Relaxed structures: AuSn2

Films of AuSn2 with (111) faces were cut to different thicknesses. Each has the bulk's composition, and bare surfaces. The in-plane lattice was held at the bulk's, and all atoms relaxed.

The (111) surface of AuSn2 (Fm-3m), 3.9 Å film, relaxed in PBEsol:
3
Lattice="4.7218 0 0 -2.3609 4.0892 0 0 0 14.9279" pbc="T T F"
Sn 0 0 6.581
Au 0 2.726 7.464
Sn 2.361 1.363 8.347

The (111) surface of AuSn2 (Fm-3m), 7.7 Å film, relaxed in PBEsol:
6
Lattice="4.7218 0 0 -2.3609 4.0892 0 0 0 18.7836" pbc="T T F"
Sn 0 0 6.526
Au 0 2.726 7.644
Sn 2.361 1.363 8.266
Sn 0 2.726 10.518
Au 2.361 1.363 11.139
Sn 0 0 12.257

The (111) surface of AuSn2 (Fm-3m), 11.6 Å film, relaxed in PBEsol:
9
Lattice="4.7218 0 0 -2.3609 4.0892 0 0 0 22.6394" pbc="T T F"
Sn 0 0 6.583
Au 0 2.726 7.593
Sn 2.361 1.363 8.386
Sn 0 2.726 10.468
Au 2.361 1.363 11.32
Sn 0 0 12.171
Sn 2.361 1.363 14.253
Au 0 0 15.046
Sn 0 2.726 16.057

The (111) surface of AuSn2 (Fm-3m), 15.4 Å film, relaxed in PBEsol:
12
Lattice="4.7218 0 0 -2.3609 4.0892 0 0 0 26.4951" pbc="T T F"
Sn 0 0 6.584
Au 0 2.726 7.612
Sn 2.361 1.363 8.423
Sn 0 2.726 10.479
Au 2.361 1.363 11.322
Sn 0 0 12.275
Sn 2.361 1.363 14.22
Au 0 0 15.173
Sn 0 2.726 16.016
Sn 0 0 18.072
Au 0 2.726 18.884
Sn 2.361 1.363 19.911
